Relaxed structures: SnGe11

In SnGe11, one Sn atom in 4 was replaced by Ga or Pb. All runs used one cell of 48 atoms, in which the atoms and the lattice relaxed.

SnGe11 (C222), relaxed in HSE06:
{"group": "C222", "cell": {"a": 5.761, "b": 17.277, "c": 5.761}, "sites": [["Ge", "2b", 0, 0.5, 0], ["Ge", "4g", 0, 0.1695, 0], ["Ge", "4h", 0, 0.3327, 0.5], ["Ge", "4k", 0.25, 0.25, 0.7441], ["Ge", "8l", 0.2405, 0.413, 0.2388], ["Sn", "2d", 0, 0, 0.5]]}

Ga substituting for Sn in SnGe11 (C222), 1 in 4, relaxed in r2SCAN:
48
Lattice="2.8619 -8.5955 5.7372 2.8619 8.5955 5.7372 -11.4595 0 0.006" pbc="T T T"
Ge -8.625 0.016 0.035
Ge -2.834 -0.014 0.026
Ge -7.23 -1.504 1.374
Ge -4.231 1.499 1.368
Ge -1.398 -1.411 1.458
Ge -10.063 1.412 1.467
Ge -2.84 -2.854 2.849
Ge -8.622 -2.854 2.896
Sn -5.731 0.001 2.872
Ga -0.001 0.001 2.869
Ge -8.625 2.856 2.866
Ge -2.837 2.856 2.879
Ge -7.179 -4.298 4.282
Ge -1.436 -4.289 4.271
Ge 1.395 -1.411 4.28
Ge -1.399 1.412 4.277
Ge -4.287 4.285 4.267
Ge 1.434 4.299 4.283
Ge -4.232 -1.504 4.37
Ge -7.231 1.499 4.376
Ge -2.868 -5.68 5.741
Ge -5.734 -2.914 5.74
Ge 0.014 -2.889 5.714
Ge -2.837 0.016 5.71
Ge 2.831 -0.014 5.712
Ge -5.732 2.915 5.741
Ge -0.019 2.891 5.713
Ge -2.867 5.681 5.742
Ge -8.581 -5.705 5.769
Ge 2.845 5.707 5.762
Ge -7.234 -1.495 7.101
Ge -1.494 -1.504 7.1
Ge -4.229 1.497 7.097
Ge 1.482 1.5 7.102
Ge -4.313 -4.311 7.215
Ge 1.425 -4.296 7.193
Ge -7.165 4.306 7.21
Ge -1.421 4.297 7.2
Ge -2.869 -2.884 8.61
Ge 2.86 -2.881 8.607
Sn -5.73 0.001 8.603
Sn -0.009 0.001 8.616
Ge -2.869 2.889 8.61
Ge 2.86 2.878 8.607
Ge -4.245 -1.504 10.119
Ge 1.495 -1.495 10.118
Ge -1.509 1.497 10.122
Ge 4.239 1.5 10.111

Ga substituting for Sn in SnGe11 (C222), 1 in 4, relaxed in PBEsol:
48
Lattice="2.8601 -8.5898 5.7348 2.8601 8.5898 5.7348 -11.4529 0 0.0062" pbc="T T T"
Ge -8.62 0.018 0.036
Ge -2.832 -0.016 0.026
Ge -7.226 -1.503 1.373
Ge -4.229 1.498 1.366
Ge -1.395 -1.409 1.458
Ge -10.06 1.41 1.468
Ge -2.839 -2.85 2.845
Ge -8.617 -2.85 2.897
Sn -5.728 0.001 2.871
Ga -0.002 0.001 2.868
Ge -8.621 2.851 2.864
Ge -2.835 2.851 2.879
Ge -7.175 -4.295 4.279
Ge -1.435 -4.285 4.268
Ge 1.392 -1.409 4.278
Ge -1.396 1.41 4.275
Ge -4.285 4.282 4.264
Ge 1.433 4.295 4.28
Ge -4.23 -1.503 4.37
Ge -7.227 1.498 4.376
Ge -2.866 -5.674 5.738
Ge -5.73 -2.914 5.738
Ge 0.016 -2.889 5.711
Ge -2.836 0.018 5.707
Ge 2.829 -0.016 5.71
Ge -5.73 2.916 5.739
Ge -0.021 2.89 5.71
Ge -2.866 5.675 5.739
Ge -8.574 -5.7 5.768
Ge 2.841 5.701 5.76
Ge -7.229 -1.495 7.098
Ge -1.493 -1.503 7.095
Ge -4.228 1.496 7.093
Ge 1.481 1.499 7.097
Ge -4.311 -4.308 7.214
Ge 1.424 -4.295 7.191
Ge -7.161 4.305 7.209
Ge -1.421 4.294 7.199
Ge -2.868 -2.879 8.606
Ge 2.859 -2.878 8.603
Sn -5.726 0.001 8.601
Sn -0.01 0.001 8.611
Ge -2.868 2.885 8.606
Ge 2.859 2.875 8.603
Ge -4.243 -1.503 10.117
Ge 1.493 -1.495 10.115
Ge -1.508 1.496 10.119
Ge 4.237 1.499 10.109

Ga substituting for Sn in SnGe11 (C222), 1 in 4, relaxed in HSE06:
48
Lattice="2.8667 -8.6116 5.7472 2.8667 8.6116 5.7472 -11.4793 0 0.0063" pbc="T T T"
Ge -8.638 0.017 0.033
Ge -2.841 -0.014 0.025
Ge -7.241 -1.505 1.378
Ge -4.241 1.5 1.373
Ge -1.404 -1.418 1.458
Ge -10.077 1.418 1.467
Ge -8.635 -2.861 2.901
Ge -2.847 -2.861 2.854
Sn -5.741 0.001 2.878
Ga -0.002 0.002 2.874
Ge -8.638 2.862 2.87
Ge -2.844 2.862 2.885
Ge -7.191 -4.307 4.29
Ge -1.438 -4.297 4.28
Ge 1.401 -1.418 4.291
Ge -1.405 1.418 4.288
Ge -4.296 4.294 4.276
Ge 1.436 4.306 4.291
Ge -4.241 -1.505 4.377
Ge -7.242 1.5 4.382
Ge 0.014 -2.894 5.726
Ge -2.844 0.017 5.722
Ge 2.838 -0.014 5.723
Ge -0.02 2.896 5.724
Ge -8.596 -5.715 5.778
Ge -2.873 -5.692 5.751
Ge -5.744 -2.918 5.75
Ge -5.743 2.92 5.752
Ge -2.872 5.693 5.752
Ge 2.849 5.717 5.77
Ge -7.244 -1.497 7.116
Ge -1.495 -1.505 7.114
Ge -4.24 1.497 7.112
Ge 1.483 1.501 7.115
Ge -4.319 -4.317 7.226
Ge 1.427 -4.306 7.205
Ge -7.177 4.314 7.222
Ge -1.425 4.305 7.212
Ge -2.875 -2.887 8.625
Ge 2.865 -2.886 8.622
Sn -5.741 0.001 8.62
Sn -0.008 0.001 8.63
Ge -2.875 2.893 8.625
Ge 2.865 2.884 8.622
Ge -4.254 -1.505 10.135
Ge 1.495 -1.497 10.134
Ge -1.509 1.497 10.137
Ge 4.247 1.501 10.128

Pb substituting for Sn in SnGe11 (C222), 1 in 4, relaxed in r2SCAN:
48
Lattice="2.8807 -8.6399 5.7617 2.8807 8.6399 5.7617 -11.5219 0 -0.0005" pbc="T T T"
Ge -1.526 -1.534 1.347
Ge -9.996 1.531 1.342
Ge -7.256 -1.502 1.373
Ge -4.265 1.505 1.377
Ge -8.633 -2.896 2.876
Ge -2.889 -2.896 2.885
Sn -5.761 0 2.881
Pb 0 0 2.881
Ge -8.632 2.896 2.874
Ge -2.889 2.896 2.887
Ge -7.195 -4.32 4.281
Ge -1.439 -4.32 4.286
Ge -4.328 4.326 4.288
Ge 1.44 4.313 4.279
Ge -4.265 -1.502 4.388
Ge 1.526 -1.534 4.415
Ge -7.256 1.505 4.384
Ge -1.526 1.531 4.419
Ge -8.641 -5.702 5.754
Ge -2.878 -5.71 5.761
Ge -5.759 -2.929 5.761
Ge 0.002 -2.939 5.77
Ge -8.631 -0.001 5.767
Ge -2.891 0 5.772
Ge -5.763 2.93 5.762
Ge 0 2.938 5.769
Ge -8.643 5.701 5.753
Ge -2.882 5.711 5.762
Ge -7.252 -1.507 7.143
Ge -1.495 -1.503 7.135
Ge -4.274 1.504 7.144
Ge 1.501 1.506 7.133
Ge -4.313 -4.314 7.235
Ge 1.44 -4.327 7.244
Ge -7.202 4.32 7.237
Ge -1.446 4.32 7.242
Ge -2.88 -2.884 8.642
Ge 2.881 -2.893 8.643
Sn 0.005 0 8.633
Ge -2.88 2.885 8.642
Ge 2.881 2.892 8.643
Sn -5.765 0 8.652
Ge 1.491 -1.507 10.142
Ge -1.486 1.504 10.14
Ge -4.265 -1.503 10.15
Ge 4.261 1.506 10.152
Ge -2.869 0 11.512
Ge 2.87 -0.001 11.517

Pb substituting for Sn in SnGe11 (C222), 1 in 4, relaxed in PBEsol:
48
Lattice="2.8807 -8.6371 5.7598 2.8807 8.6371 5.7598 -11.5196 0 -0.0016" pbc="T T T"
Ge -1.525 -1.535 1.344
Ge -9.994 1.532 1.338
Ge -7.253 -1.502 1.37
Ge -4.265 1.506 1.375
Ge -8.63 -2.893 2.874
Ge -2.889 -2.893 2.884
Sn -5.759 0 2.879
Pb 0 0 2.88
Ge -8.63 2.892 2.872
Ge -2.889 2.892 2.886
Ge -7.193 -4.318 4.276
Ge -1.438 -4.318 4.282
Ge -4.327 4.325 4.283
Ge 1.441 4.312 4.275
Ge -4.265 -1.502 4.388
Ge 1.526 -1.535 4.416
Ge -7.254 1.506 4.383
Ge -1.524 1.532 4.42
Ge -8.64 5.695 5.75
Ge -8.639 -5.697 5.75
Ge -2.877 -5.705 5.758
Ge -5.758 -2.932 5.758
Ge 0.002 -2.942 5.768
Ge -8.628 0 5.764
Ge -2.89 0 5.771
Ge -5.761 2.932 5.759
Ge 0.001 2.941 5.767
Ge -2.88 5.705 5.759
Ge -7.249 -1.507 7.137
Ge -1.493 -1.503 7.13
Ge -4.274 1.504 7.14
Ge 1.501 1.507 7.128
Ge -4.311 -4.312 7.234
Ge 1.441 -4.325 7.245
Ge -7.2 4.319 7.236
Ge -1.445 4.319 7.242
Ge -2.879 -2.88 8.639
Ge 2.881 -2.89 8.64
Sn -5.764 0 8.648
Sn 0.006 0 8.629
Ge -2.879 2.881 8.639
Ge 2.881 2.888 8.64
Ge -4.264 -1.503 10.148
Ge 1.491 -1.507 10.14
Ge -1.483 1.504 10.138
Ge 4.261 1.507 10.151
Ge -2.867 0 11.507
Ge 2.87 0 11.513

Pb substituting for Sn in SnGe11 (C222), 1 in 4, relaxed in HSE06:
48
Lattice="2.8842 -8.6491 5.7683 2.8842 8.6491 5.7683 -11.5359 0 -0.0004" pbc="T T T"
Ge -10.012 1.529 1.348
Ge -7.263 -1.502 1.376
Ge -1.524 -1.532 1.352
Ge -4.272 1.505 1.38
Ge -8.644 -2.898 2.88
Ge -2.892 -2.898 2.888
Sn -5.768 0 2.884
Pb 0 0 2.884
Ge -8.643 2.898 2.878
Ge -2.892 2.898 2.89
Ge -7.204 -4.324 4.287
Ge -1.441 -4.324 4.291
Ge -4.333 4.331 4.293
Ge 1.442 4.318 4.285
Ge -4.272 -1.502 4.392
Ge 1.524 -1.532 4.417
Ge -7.264 1.505 4.388
Ge -1.523 1.529 4.42
Ge -8.652 -5.709 5.761
Ge -2.882 -5.716 5.767
Ge -5.767 -2.932 5.768
Ge 0.001 -2.941 5.776
Ge -8.642 0 5.774
Ge -2.894 0 5.778
Ge -5.77 2.933 5.769
Ge 0 2.94 5.775
Ge -8.653 5.708 5.76
Ge -2.885 5.717 5.768
Ge -1.496 -1.503 7.144
Ge 1.5 1.506 7.143
Ge -4.319 -4.319 7.243
Ge -7.259 -1.507 7.152
Ge -4.28 1.504 7.153
Ge -7.211 4.325 7.245
Ge -1.447 4.325 7.249
Ge 1.442 -4.331 7.251
Sn 0.004 0 8.643
Ge -2.884 -2.886 8.652
Ge 2.884 -2.895 8.652
Sn -5.772 0 8.661
Ge -2.884 2.888 8.652
Ge 2.884 2.894 8.652
Ge -4.272 -1.503 10.16
Ge 1.492 -1.507 10.153
Ge -1.487 1.504 10.151
Ge 4.268 1.506 10.162
Ge -2.873 0 11.526
Ge 2.874 0 11.53
